Relaxed structures: LaAuZn2Ga

In LaAuZn2Ga, every La atom was replaced by Y or Gd. Each began in the structure of LaAuZn2Ga, and the atoms and the lattice relaxed within its symmetry.

LaAuZn2Ga (I-4m2), relaxed in LDA (GPAW):
{"group": "I-4m2", "cell": {"a": 4.305, "c": 10.243}, "sites": [["Au", "2d", 0, 0.5, 0.75], ["Ga", "2c", 0, 0.5, 0.25], ["La", "2a", 0, 0, 0], ["Zn", "4e", 0, 0, 0.3839]]}

LaAuZn2Ga (I-4m2), relaxed in rMS-RPBEl (VASP):
{"group": "I-4m2", "cell": {"a": 4.348, "c": 10.639}, "sites": [["Au", "2d", 0, 0.5, 0.75], ["Ga", "2c", 0, 0.5, 0.25], ["La", "2a", 0, 0, 0], ["Zn", "4e", 0, 0, 0.3852]]}

LaAuZn2Ga (I-4m2), relaxed in r2SCAN (our DFT code):
{"group": "I-4m2", "cell": {"a": 4.405, "c": 10.378}, "sites": [["Au", "2d", 0, 0.5, 0.75], ["Ga", "2c", 0, 0.5, 0.25], ["La", "2a", 0, 0, 0], ["Zn", "4e", 0, 0, 0.3821]]}

LaAuZn2Ga (I-4m2), relaxed in HSE06 (our DFT code):
{"group": "I-4m2", "cell": {"a": 4.413, "c": 10.528}, "sites": [["Au", "2d", 0, 0.5, 0.75], ["Ga", "2c", 0, 0.5, 0.25], ["La", "2a", 0, 0, 0], ["Zn", "4e", 0, 0, 0.3819]]}

YAuZn2Ga (I-4m2), relaxed in LDA (GPAW):
{"group": "I-4m2", "cell": {"a": 4.059, "c": 10.649}, "sites": [["Au", "2d", 0, 0.5, 0.75], ["Ga", "2c", 0, 0.5, 0.25], ["Y", "2a", 0, 0, 0], ["Zn", "4e", 0, 0, 0.3915]]}

YAuZn2Ga (I-4m2), relaxed in rMS-RPBEl (VASP):
{"group": "I-4m2", "cell": {"a": 4.17, "c": 10.759}, "sites": [["Au", "2d", 0, 0.5, 0.75], ["Ga", "2c", 0, 0.5, 0.25], ["Y", "2a", 0, 0, 0], ["Zn", "4e", 0, 0, 0.3894]]}

YAuZn2Ga (I-4m2), relaxed in r2SCAN (our DFT code):
{"group": "I-4m2", "cell": {"a": 4.172, "c": 10.656}, "sites": [["Au", "2d", 0, 0.5, 0.75], ["Ga", "2c", 0, 0.5, 0.25], ["Y", "2a", 0, 0, 0], ["Zn", "4e", 0, 0, 0.3892]]}

YAuZn2Ga (I-4m2), relaxed in HSE06 (our DFT code):
{"group": "I-4m2", "cell": {"a": 4.16, "c": 10.915}, "sites": [["Au", "2d", 0, 0.5, 0.75], ["Ga", "2c", 0, 0.5, 0.25], ["Y", "2a", 0, 0, 0], ["Zn", "4e", 0, 0, 0.39]]}

GdAuZn2Ga (I-4m2), spin-polarized, relaxed in r2SCAN (our DFT code):
{"group": "I-4m2", "cell": {"a": 4.198, "c": 10.658}, "sites": [["Au", "2d", 0, 0.5, 0.75], ["Ga", "2c", 0, 0.5, 0.25], ["Gd", "2a", 0, 0, 0], ["Zn", "4e", 0, 0, 0.3885]]}

GdAuZn2Ga (I-4m2), spin-polarized, relaxed in HSE06 (our DFT code):
{"group": "I-4m2", "cell": {"a": 4.214, "c": 10.821}, "sites": [["Au", "2d", 0, 0.5, 0.75], ["Ga", "2c", 0, 0.5, 0.25], ["Gd", "2a", 0, 0, 0], ["Zn", "4e", 0, 0, 0.3883]]}
